Crystal record: CoCuIn (I4mm)

The starting structure is that of Cu (I4/mmm), with 1/3 of the Cu replaced by Co and 1/3 of the Cu replaced by In in one ordered arrangement.

How was it computed?
The geometry is from r2SCAN (our DFT code, 500 eV cutoff) under symmetry constraints. Values from the hybrid HSE06 (our DFT code) and PBEsol (our DFT code) follow a separate relaxation.

Computing times, on virtual CPUs of a shared AMD EPYC server
Method | k-points | One run
r2SCAN (our DFT code) | 12×12×12 | 50 s on 1 CPU
r2SCAN (GPAW) | 12×12×12 | not given
PBEsol (our DFT code) | 12×12×12 | 35 s on 1 CPU
r2SCAN (our DFT code, second run) | 12×12×12 | 36 s on 1 CPU
HISS (our DFT code) | 10×10×10 | 61 s on 4 CPUs
HSE06 (our DFT code) | 10×10×10 | 47 s on 4 CPUs
One run is the wall time to compute the 3-atom cell from scratch, at fixed geometry with those k-points, plus any analysis of its bands, orbitals and charges, which differs between methods.

A machine-learned potential finds that this structure, once disturbed, distorts and gains at least 84 meV per atom. The properties listed below are for a state with no moment on Co. HSE06 tends to make a metal's bands too wide and its moments too large, so a GGA is often nearer to measurement. The density of states is a broadened average over interpolated bands, and can be 20% or more from the value at the Fermi level itself.

Where are the atoms?
data_CoCuIn
_symmetry_space_group_name_H-M 'I4mm'
_symmetry_Int_Tables_number 107
_cell_length_a 3.036
_cell_length_b 3.036
_cell_length_c 8.998
_cell_angle_alpha 90
_cell_angle_beta 90
_cell_angle_gamma 90
loop_
_atom_site_label
_atom_site_fract_x
_atom_site_fract_y
_atom_site_fract_z
Co1 0 0 0.0112
Cu1 0 0 0.652
In1 0 0 0.3368

What does the calculation predict?
Property | Method and value
Formation energy (eV/atom) | r2SCAN gives 0.283, HSE06 gives 0.399, PBEsol gives 0.191
Volume per atom (Å³) | r2SCAN gives 13.83, HSE06 gives 13.95, PBEsol gives 13.65
Bulk modulus (GPa) | HSE06 gives 137, PBEsol gives 150
Density of states at E_F (states/eV per atom) | r2SCAN gives 0.52, HSE06 gives 0.27, PBEsol gives 0.69

It has no band gap in r2SCAN, and the states at the Fermi level are mainly Co d. It has none in HISS or HSE06 either.

What is known of its stability?
At 0 K, PBEsol finds no imaginary vibration at the zone centre, though the machine-learned potential MACE-MPA-0 finds almost no stiffness against one strain. In r2SCAN it is unstable against its elements.